Relaxed structures: HgZn5S3Se3

In HgZn5S3Se3, one S atom in 6 (site 2 of 3) was replaced by N, Cl or As. All runs used one cell of 24 atoms, in which the atoms and the lattice relaxed.

HgZn5S3Se3 (Pmm2), relaxed in r2SCAN (our DFT code):
{"group": "Pmm2", "cell": {"a": 3.948, "b": 3.964, "c": 16.947}, "sites": [["Hg", "1a", 0, 0, 0.3467], ["S", "1b", 0, 0.5, 0.4417], ["S", "1b", 0, 0.5, 0.744], ["S", "1c", 0.5, 0, 0.5924], ["Se", "1b", 0, 0.5, 0.0741], ["Se", "1c", 0.5, 0, 0.2428], ["Se", "1c", 0.5, 0, 0.9047], ["Zn", "1a", 0, 0, 0.6682], ["Zn", "1a", 0, 0, 0.9894], ["Zn", "1d", 0.5, 0.5, 0.1592], ["Zn", "1d", 0.5, 0.5, 0.5167], ["Zn", "1d", 0.5, 0.5, 0.8201]]}

HgZn5S3Se3 (Pmm2), relaxed in PBEsol (our DFT code):
{"group": "Pmm2", "cell": {"a": 3.924, "b": 3.94, "c": 16.828}, "sites": [["Hg", "1c", 0.5, 0, 0.3471], ["S", "1a", 0, 0, 0.5921], ["S", "1d", 0.5, 0.5, 0.4413], ["S", "1d", 0.5, 0.5, 0.7438], ["Se", "1a", 0, 0, 0.2435], ["Se", "1a", 0, 0, 0.9046], ["Se", "1d", 0.5, 0.5, 0.0744], ["Zn", "1b", 0, 0.5, 0.1597], ["Zn", "1b", 0, 0.5, 0.5164], ["Zn", "1b", 0, 0.5, 0.8198], ["Zn", "1c", 0.5, 0, 0.668], ["Zn", "1c", 0.5, 0, 0.9895]]}

HgZn5S3Se3 (Pmm2), relaxed in HSE06 (our DFT code):
{"group": "Pmm2", "cell": {"a": 3.974, "b": 3.988, "c": 16.999}, "sites": [["Hg", "1a", 0, 0, 0.3465], ["S", "1b", 0, 0.5, 0.4398], ["S", "1b", 0, 0.5, 0.7438], ["S", "1c", 0.5, 0, 0.5914], ["Se", "1b", 0, 0.5, 0.0751], ["Se", "1c", 0.5, 0, 0.2444], ["Se", "1c", 0.5, 0, 0.9051], ["Zn", "1a", 0, 0, 0.6676], ["Zn", "1a", 0, 0, 0.9901], ["Zn", "1d", 0.5, 0.5, 0.1604], ["Zn", "1d", 0.5, 0.5, 0.5154], ["Zn", "1d", 0.5, 0.5, 0.8203]]}

HgZn5S3Se3 (Pmm2), relaxed in LDA (SIESTA):
{"group": "Pmm2", "cell": {"a": 3.9, "b": 3.924, "c": 16.821}, "sites": [["Hg", "1a", 0, 0, 0.3484], ["S", "1b", 0, 0.5, 0.4417], ["S", "1b", 0, 0.5, 0.743], ["S", "1c", 0.5, 0, 0.592], ["Se", "1b", 0, 0.5, 0.0742], ["Se", "1c", 0.5, 0, 0.2444], ["Se", "1c", 0.5, 0, 0.9038], ["Zn", "1a", 0, 0, 0.6677], ["Zn", "1a", 0, 0, 0.9892], ["Zn", "1d", 0.5, 0.5, 0.1599], ["Zn", "1d", 0.5, 0.5, 0.5169], ["Zn", "1d", 0.5, 0.5, 0.8187]]}

N substituting for S (site 2 of 3) in HgZn5S3Se3 (Pmm2), 1 in 6, relaxed in r2SCAN (our DFT code):
24
Lattice="-3.9146 3.8725 0 3.9146 3.8725 0 0 -3.8725 -16.7599" pbc="T T T"
Zn 0 -0.025 -16.524
Zn 0 3.898 -16.524
Se 0 1.936 -15.105
Se 0 -1.936 -15.044
Zn -1.915 1.936 -13.585
Zn 1.915 1.936 -13.585
S -1.957 0 -12.316
S 1.957 0 -12.316
Zn 0 -0.239 -10.946
Zn 0 4.112 -10.946
N 0 -1.936 -9.938
S 0 1.936 -9.913
Zn -2.22 1.936 -8.942
Zn 2.22 1.936 -8.942
S -1.957 3.873 -7.55
S 1.957 3.873 -7.55
Hg 0 0.078 -5.986
Hg 0 3.794 -5.986
Se 0 5.809 -4.192
Se 0 1.936 -4.101
Zn -1.998 1.936 -2.708
Zn 1.998 1.936 -2.708
Se -1.957 3.873 -1.235
Se 1.957 3.873 -1.235

N substituting for S (site 2 of 3) in HgZn5S3Se3 (Pmm2), 1 in 6, relaxed in PBEsol (our DFT code):
24
Lattice="-3.8904 3.8463 0 3.8904 3.8463 0 0 -3.8463 -16.6577" pbc="T T T"
Zn 0 -0.026 -16.426
Zn 0 3.872 -16.426
Se 0 1.923 -15.011
Se 0 -1.923 -14.948
Zn -1.903 1.923 -13.499
Zn 1.903 1.923 -13.499
S -1.945 0 -12.235
S 1.945 0 -12.235
Zn 0 -0.235 -10.878
Zn 0 4.081 -10.878
N 0 -1.923 -9.873
S 0 1.923 -9.847
Zn -2.204 1.923 -8.881
Zn 2.204 1.923 -8.881
S -1.945 3.846 -7.5
S 1.945 3.846 -7.5
Hg 0 0.076 -5.954
Hg 0 3.77 -5.954
Se 0 5.769 -4.179
Se 0 1.923 -4.085
Zn -1.986 1.923 -2.7
Zn 1.986 1.923 -2.7
Se -1.945 3.846 -1.23
Se 1.945 3.846 -1.23

N substituting for S (site 2 of 3) in HgZn5S3Se3 (Pmm2), 1 in 6, relaxed in HSE06 (our DFT code):
24
Lattice="-3.9304 3.8936 0 3.9304 3.8936 0 0 -3.8936 -16.8624" pbc="T T T"
Zn 0 -0.024 -16.632
Zn 0 3.918 -16.632
Se 0 1.947 -15.206
Se 0 -1.947 -15.146
Zn -1.922 1.947 -13.667
Zn 1.922 1.947 -13.667
S -1.965 0 -12.389
S 1.965 0 -12.389
Zn 0 -0.248 -11.003
Zn 0 4.142 -11.003
N 0 -1.947 -9.984
S 0 1.947 -9.959
Zn -2.232 1.947 -8.982
Zn 2.232 1.947 -8.982
S -1.965 3.894 -7.565
S 1.965 3.894 -7.565
Hg 0 0.07 -6.023
Hg 0 3.823 -6.023
Se 0 1.947 -4.158
Se 0 5.84 -4.236
Zn -2.001 1.947 -2.739
Zn 2.001 1.947 -2.739
Se -1.965 3.894 -1.26
Se 1.965 3.894 -1.26

N substituting for S (site 2 of 3) in HgZn5S3Se3 (Pmm2), 1 in 6, relaxed in LDA (SIESTA):
24
Lattice="-3.8801 3.8235 0 3.8801 3.8235 0 0 -3.8235 -16.6197" pbc="T T T"
Zn 0 -0.038 -16.38
Zn 0 3.862 -16.38
Se 0 1.912 -14.968
Se 0 -1.912 -14.877
Zn -1.886 1.912 -13.441
Zn 1.886 1.912 -13.441
S -1.94 0 -12.179
S 1.94 0 -12.179
Zn 0 -0.235 -10.844
Zn 0 4.059 -10.844
N 0 -1.912 -9.856
S 0 1.912 -9.814
Zn -2.209 1.912 -8.879
Zn 2.209 1.912 -8.879
S -1.94 3.823 -7.505
S 1.94 3.823 -7.505
Hg 0 0.105 -5.973
Hg 0 3.719 -5.973
Se 0 5.735 -4.219
Se 0 1.912 -4.072
Zn -2.004 1.912 -2.701
Zn 2.004 1.912 -2.701
Se -1.94 3.823 -1.223
Se 1.94 3.823 -1.223

Cl substituting for S (site 2 of 3) in HgZn5S3Se3 (Pmm2), 1 in 6, relaxed in r2SCAN (our DFT code):
24
Lattice="-3.9951 3.9808 0 3.9951 3.9808 0 0 -3.9808 -17.2108" pbc="T T T"
Zn 0 0.009 -17.038
Zn 0 3.971 -17.038
Se 0 -1.99 -15.578
Se 0 1.99 -15.558
Zn -2.01 1.99 -14.19
Zn 2.01 1.99 -14.19
S -1.998 0 -12.858
S 1.998 0 -12.858
Zn 0 0.127 -11.659
Zn 0 3.854 -11.659
Cl 0 -1.99 -10.347
S 0 1.99 -10.271
Zn -1.814 1.99 -8.752
Zn 1.814 1.99 -8.752
S -1.998 3.981 -7.656
S 1.998 3.981 -7.656
Hg 0 -0.034 -5.873
Hg 0 4.015 -5.873
Se 0 1.99 -4.1
Se 0 5.971 -4.048
Zn -1.98 1.99 -2.683
Zn 1.98 1.99 -2.683
Se -1.998 3.981 -1.211
Se 1.998 3.981 -1.211

Cl substituting for S (site 2 of 3) in HgZn5S3Se3 (Pmm2), 1 in 6, relaxed in PBEsol (our DFT code):
24
Lattice="-3.9744 3.96 0 3.9744 3.96 0 0 -3.96 -17.0311" pbc="T T T"
Zn 0 0.009 -16.865
Zn 0 3.951 -16.865
Se 0 -1.98 -15.421
Se 0 1.98 -15.402
Zn -1.998 1.98 -14.034
Zn 1.998 1.98 -14.034
S -1.987 0 -12.72
S 1.987 0 -12.72
Zn 0 0.12 -11.521
Zn 0 3.84 -11.521
Cl 0 -1.98 -10.204
S 0 1.98 -10.14
Zn -1.821 1.98 -8.657
Zn 1.821 1.98 -8.657
S -1.987 3.96 -7.539
S 1.987 3.96 -7.539
Hg 0 -0.03 -5.827
Hg 0 3.99 -5.827
Se 0 1.98 -4.086
Se 0 5.94 -4.038
Zn -1.97 1.98 -2.674
Zn 1.97 1.98 -2.674
Se -1.987 3.96 -1.219
Se 1.987 3.96 -1.219

Cl substituting for S (site 2 of 3) in HgZn5S3Se3 (Pmm2), 1 in 6, relaxed in LDA (SIESTA):
24
Lattice="-3.9588 3.9346 0 3.9588 3.9346 0 0 -3.9346 -16.9527" pbc="T T T"
Zn 0 0.029 -16.786
Zn 0 3.906 -16.786
Se 0 -1.967 -15.357
Se 0 1.967 -15.301
Zn -2.005 1.967 -13.943
Zn 2.005 1.967 -13.943
S -1.979 0 -12.64
S 1.979 0 -12.64
Zn 0 0.112 -11.439
Zn 0 3.823 -11.439
Cl 0 -1.967 -10.127
S 0 1.967 -10.074
Zn -1.853 1.967 -8.649
Zn 1.853 1.967 -8.649
S -1.979 3.935 -7.496
S 1.979 3.935 -7.496
Hg 0 -0.113 -5.834
Hg 0 4.048 -5.834
Se 0 1.967 -4.173
Se 0 5.902 -3.977
Zn -1.906 1.967 -2.679
Zn 1.906 1.967 -2.679
Se -1.979 3.935 -1.222
Se 1.979 3.935 -1.222

As substituting for S (site 2 of 3) in HgZn5S3Se3 (Pmm2), 1 in 6, relaxed in r2SCAN (our DFT code):
24
Lattice="-3.9625 3.9449 0 3.9625 3.9449 0 0 -3.9449 -17.1538" pbc="T T T"
Zn 0 0.01 -16.984
Zn 0 3.934 -16.984
Se 0 -1.972 -15.567
Se 0 1.972 -15.539
Zn -1.997 1.972 -14.105
Zn 1.997 1.972 -14.105
S -1.981 0 -12.831
S 1.981 0 -12.831
Zn 0 0.015 -11.507
Zn 0 3.929 -11.507
S 0 1.972 -10.159
As 0 -1.972 -10.15
Zn -1.955 1.972 -8.825
Zn 1.955 1.972 -8.825
S -1.981 3.945 -7.504
S 1.981 3.945 -7.504
Hg 0 -0.033 -5.915
Hg 0 3.977 -5.915
Se 0 1.972 -4.159
Se 0 5.917 -4.112
Zn -1.964 1.972 -2.715
Zn 1.964 1.972 -2.715
Se -1.981 3.945 -1.272
Se 1.981 3.945 -1.272

As substituting for S (site 2 of 3) in HgZn5S3Se3 (Pmm2), 1 in 6, relaxed in PBEsol (our DFT code):
24
Lattice="-3.9379 3.9207 0 3.9379 3.9207 0 0 -3.9207 -17.0366" pbc="T T T"
Zn 0 0.012 -16.868
Zn 0 3.908 -16.868
Se 0 -1.96 -15.461
Se 0 1.96 -15.428
Zn -1.987 1.96 -14.003
Zn 1.987 1.96 -14.003
S -1.969 0 -12.738
S 1.969 0 -12.738
Zn 0 0.02 -11.425
Zn 0 3.901 -11.425
As 0 -1.96 -10.077
S 0 1.96 -10.086
Zn -1.938 1.96 -8.759
Zn 1.938 1.96 -8.759
S -1.969 3.921 -7.448
S 1.969 3.921 -7.448
Hg 0 -0.034 -5.881
Hg 0 3.955 -5.881
Se 0 1.96 -4.146
Se 0 5.881 -4.092
Zn -1.949 1.96 -2.703
Zn 1.949 1.96 -2.703
Se -1.969 3.921 -1.267
Se 1.969 3.921 -1.267

As substituting for S (site 2 of 3) in HgZn5S3Se3 (Pmm2), 1 in 6, relaxed in HSE06 (our DFT code):
24
Lattice="-3.9865 3.9723 0 3.9865 3.9723 0 0 -3.9723 -17.2205" pbc="T T T"
Zn 0 0.009 -17.064
Zn 0 3.963 -17.064
Se 0 -1.986 -15.637
Se 0 1.986 -15.612
Zn -2.008 1.986 -14.172
Zn 2.008 1.986 -14.172
S -1.993 0 -12.883
S 1.993 0 -12.883
Zn 0 0.021 -11.556
Zn 0 3.951 -11.556
As 0 -1.986 -10.172
S 0 1.986 -10.181
Zn -1.961 1.986 -8.824
Zn 1.961 1.986 -8.824
S -1.993 3.972 -7.498
S 1.993 3.972 -7.498
Hg 0 -0.026 -5.925
Hg 0 3.998 -5.925
Se 0 1.986 -4.195
Se 0 5.958 -4.157
Zn -1.979 1.986 -2.742
Zn 1.979 1.986 -2.742
Se -1.993 3.972 -1.294
Se 1.993 3.972 -1.294

As substituting for S (site 2 of 3) in HgZn5S3Se3 (Pmm2), 1 in 6, relaxed in LDA (SIESTA):
24
Lattice="-3.9213 3.8952 0 3.9213 3.8952 0 0 -3.8952 -17.0369" pbc="T T T"
Zn 0 0.019 -16.864
Zn 0 3.876 -16.864
Se 0 -1.948 -15.453
Se 0 1.948 -15.407
Zn -1.984 1.948 -13.986
Zn 1.984 1.948 -13.986
S -1.961 0 -12.726
S 1.961 0 -12.726
Zn 0 0.019 -11.425
Zn 0 3.876 -11.425
As 0 -1.948 -10.071
S 0 1.948 -10.091
Zn -1.921 1.948 -8.767
Zn 1.921 1.948 -8.767
S -1.961 3.895 -7.455
S 1.961 3.895 -7.455
Hg 0 -0.056 -5.902
Hg 0 3.952 -5.902
Se 0 1.948 -4.18
Se 0 5.843 -4.089
Zn -1.924 1.948 -2.706
Zn 1.924 1.948 -2.706
Se -1.961 3.895 -1.264
Se 1.961 3.895 -1.264
